Relaxed structures: SrAu6Ga2

One point defect at a time was put into SrAu6Ga2: Au-on-Sr antisite; Au vacancy (9-fold site). The perfect cell has 36 atoms. Its lattice was held, and the atoms relaxed.

SrAu6Ga2 (C2/m), relaxed in r2SCAN:
{"group": "C2/m", "cell": {"a": 9.982, "b": 6.98, "c": 5.378, "beta": 94.78}, "sites": [["Au", "4h", 0, 0.2872, 0.5], ["Au", "8j", 0.2427, 0.291, 0.2537], ["Ga", "4i", 0.1157, 0.5, 0.89], ["Sr", "2a", 0, 0, 0]]}

SrAu6Ga2 (C2/m), relaxed in PBEsol:
{"group": "C2/m", "cell": {"a": 9.869, "b": 6.926, "c": 5.34, "beta": 95.32}, "sites": [["Au", "4h", 0, 0.2849, 0.5], ["Au", "8j", 0.2399, 0.293, 0.2531], ["Ga", "4i", 0.1155, 0.5, 0.882], ["Sr", "2a", 0, 0, 0]]}

A neutral Au-on-Sr antisite in SrAu6Ga2 (C2/m), 36-atom cell, relaxed in r2SCAN:
{"group": "C2/m", "cell": {"a": 10.757, "b": 13.959, "c": 9.982, "beta": 94.78}, "sites": [["Au", "2a", 0, 0, 0], ["Au", "8j", 0.1224, 0.1383, 0.2367], ["Au", "8j", 0.1256, 0.3514, 0.239], ["Au", "8j", 0.1276, 0.3946, 0.7371], ["Au", "8j", 0.1277, 0.1036, 0.7481], ["Au", "8j", 0.2468, 0.1375, 0.0036], ["Au", "8j", 0.2483, 0.1062, 0.5024], ["Ga", "4i", 0.0525, 0, 0.3859], ["Ga", "4i", 0.0589, 0.5, 0.3817], ["Ga", "8j", 0.0616, 0.2518, 0.889], ["Sr", "2b", 0, 0.5, 0], ["Sr", "4h", 0, 0.2477, 0.5]]}

A neutral Au-on-Sr antisite in SrAu6Ga2 (C2/m), 36-atom cell, relaxed in PBEsol:
{"group": "C2/m", "cell": {"a": 10.679, "b": 13.852, "c": 9.869, "beta": 95.32}, "sites": [["Au", "2a", 0, 0, 0], ["Au", "8j", 0.1185, 0.1416, 0.2367], ["Au", "8j", 0.1217, 0.3466, 0.2249], ["Au", "8j", 0.1289, 0.3954, 0.7374], ["Au", "8j", 0.1295, 0.1067, 0.7352], ["Au", "8j", 0.2323, 0.1087, 0.0018], ["Au", "8j", 0.2468, 0.3932, 0.4987], ["Ga", "4i", 0.0571, 0, 0.3857], ["Ga", "4i", 0.0659, 0.5, 0.3698], ["Ga", "8j", 0.0858, 0.2536, 0.9028], ["Sr", "2b", 0, 0.5, 0], ["Sr", "4h", 0, 0.2503, 0.5]]}

A neutral Au vacancy (9-fold site) in SrAu6Ga2 (C2/m), 36-atom cell, relaxed in r2SCAN:
35
Lattice="0.4714 6.9795 -5.3576 -0.4714 6.9795 5.3576 9.982 0 0.0438" pbc="T T T"
Ga 4.242 6.98 -4.795
Au 7.79 5.551 -3.972
Au 7.746 8.428 -3.953
Au 0.236 5.027 -2.679
Au 5.227 8.038 -2.657
Au 0.236 8.948 -2.679
Au 7.643 5.014 -1.358
Au 2.707 8.428 -1.361
Au 7.648 2.098 -1.312
Au 2.663 5.551 -1.342
Au 7.675 9.004 -1.321
Au 7.662 11.906 -1.335
Ga 1.197 3.499 -0.566
Ga 1.225 10.467 -0.604
Ga 6.212 6.98 -0.518
Sr 4.984 3.496 0.039
Sr 0.003 6.999 0.041
Sr 4.998 10.475 0.005
Ga 8.757 3.488 0.647
Ga 3.766 6.975 0.603
Ga 8.785 10.478 0.61
Au 2.307 2.025 1.365
Au 2.32 4.926 1.379
Au 7.299 5.525 1.39
Au 7.291 8.468 1.412
Au 2.334 9.078 1.356
Au 2.34 11.993 1.401
Au -0.236 4.965 2.679
Au 4.755 5.506 2.701
Au 4.755 8.453 2.701
Au -0.236 9.051 2.679
Au 2.212 5.525 4.012
Au 2.22 8.468 3.99
Ga 5.745 6.975 4.798
Sr 9.508 6.999 5.361

A neutral Au vacancy (9-fold site) in SrAu6Ga2 (C2/m), 36-atom cell, relaxed in PBEsol:
35
Lattice="0.492 6.9262 -5.317 -0.492 6.9262 5.317 9.8693 0 -0.0049" pbc="T T T"
Ga 4.224 6.904 -4.715
Au 7.689 5.534 -3.971
Au 7.659 8.368 -3.966
Au 0.246 4.95 -2.658
Au 5.181 8.085 -2.661
Au 0.246 8.905 -2.658
Au 7.605 4.955 -1.374
Au 2.672 5.534 -1.351
Au 2.702 8.368 -1.356
Au 7.608 11.804 -1.353
Au 7.603 2.091 -1.344
Au 7.61 8.95 -1.344
Ga 1.208 3.467 -0.619
Ga 6.137 6.904 -0.606
Ga 1.204 10.397 -0.636
Sr 9.867 0.016 -0.015
Sr 4.924 3.471 -0.012
Sr 0.002 6.942 0.01
Sr 4.945 10.398 0.007
Ga 8.665 3.471 0.631
Ga 3.715 6.929 0.621
Ga 8.662 10.393 0.614
Au 2.259 2.023 1.34
Au 2.261 4.878 1.348
Au 7.179 5.491 1.344
Au 2.266 9.017 1.339
Au 7.176 8.369 1.357
Au 2.264 11.881 1.37
Au -0.246 4.972 2.658
Au 4.689 5.438 2.656
Au 4.689 8.373 2.656
Au -0.246 8.918 2.658
Au 2.198 5.491 3.968
Au 2.201 8.369 3.955
Ga 5.663 6.929 4.692
